Relaxed structures: TiV2NbO8

A uniaxial stress strained TiV2NbO8 along [100]. Positive strain is tensile. Indices refer to the conventional cell of the ordered crystal (Pmmm). The atoms and the rest of the lattice relaxed, so that the only stress is the imposed one.

TiV2NbO8 (Pmmm), spin-polarized, unstable to distortion according to a learned potential, relaxed in PBE (VASP):
{"group": "Pmmm", "cell": {"a": 2.956, "b": 6.574, "c": 6.636}, "sites": [["Nb", "1a", 0, 0, 0], ["O", "2m", 0, 0.3034, 0], ["O", "2n", 0, 0.1966, 0.5], ["O", "2s", 0.5, 0, 0.2012], ["O", "2t", 0.5, 0.5, 0.3015], ["Ti", "1f", 0.5, 0.5, 0], ["V", "1d", 0.5, 0, 0.5], ["V", "1g", 0, 0.5, 0.5]]}

TiV2NbO8 (Pmmm), -1.6% uniaxial strain along [100], spin-polarized, relaxed in PBE (VASP):
{"group": "Pmmm", "cell": {"a": 2.909, "b": 6.605, "c": 6.673}, "sites": [["Nb", "1a", 0, 0, 0], ["O", "2m", 0, 0.3029, 0], ["O", "2n", 0, 0.197, 0.5], ["O", "2s", 0.5, 0, 0.2039], ["O", "2t", 0.5, 0.5, 0.3017], ["Ti", "1f", 0.5, 0.5, 0], ["V", "1d", 0.5, 0, 0.5], ["V", "1g", 0, 0.5, 0.5]]}

TiV2NbO8 (Pmmm), -0.8% uniaxial strain along [100], spin-polarized, relaxed in PBE (VASP):
{"group": "Pmmm", "cell": {"a": 2.933, "b": 6.59, "c": 6.655}, "sites": [["Nb", "1a", 0, 0, 0], ["O", "2m", 0, 0.3032, 0], ["O", "2n", 0, 0.1967, 0.5], ["O", "2s", 0.5, 0, 0.2025], ["O", "2t", 0.5, 0.5, 0.3016], ["Ti", "1f", 0.5, 0.5, 0], ["V", "1d", 0.5, 0, 0.5], ["V", "1g", 0, 0.5, 0.5]]}

TiV2NbO8 (Pmmm), +0.8% uniaxial strain along [100], spin-polarized, relaxed in PBE (VASP):
{"group": "Pmmm", "cell": {"a": 2.98, "b": 6.559, "c": 6.618}, "sites": [["Nb", "1a", 0, 0, 0], ["O", "2m", 0, 0.3037, 0], ["O", "2n", 0, 0.1964, 0.5], ["O", "2s", 0.5, 0, 0.2001], ["O", "2t", 0.5, 0.5, 0.3015], ["Ti", "1f", 0.5, 0.5, 0], ["V", "1d", 0.5, 0, 0.5], ["V", "1g", 0, 0.5, 0.5]]}

TiV2NbO8 (Pmmm), +1.6% uniaxial strain along [100], spin-polarized, relaxed in PBE (VASP):
{"group": "Pmmm", "cell": {"a": 3.004, "b": 6.543, "c": 6.6}, "sites": [["Nb", "1a", 0, 0, 0], ["O", "2m", 0, 0.3039, 0], ["O", "2n", 0, 0.1963, 0.5], ["O", "2s", 0.5, 0, 0.199], ["O", "2t", 0.5, 0.5, 0.3014], ["Ti", "1f", 0.5, 0.5, 0], ["V", "1d", 0.5, 0, 0.5], ["V", "1g", 0, 0.5, 0.5]]}

TiV2NbO8 (Pmmm), +1.6% uniaxial strain along [100], other dimensions held, spin-polarized, relaxed in PBE (VASP):
{"group": "Pmmm", "cell": {"a": 3.004, "b": 6.574, "c": 6.636}, "sites": [["Nb", "1a", 0, 0, 0], ["O", "2m", 0, 0.3039, 0], ["O", "2n", 0, 0.1958, 0.5], ["O", "2s", 0.5, 0, 0.1986], ["O", "2t", 0.5, 0.5, 0.3017], ["Ti", "1f", 0.5, 0.5, 0], ["V", "1d", 0.5, 0, 0.5], ["V", "1g", 0, 0.5, 0.5]]}
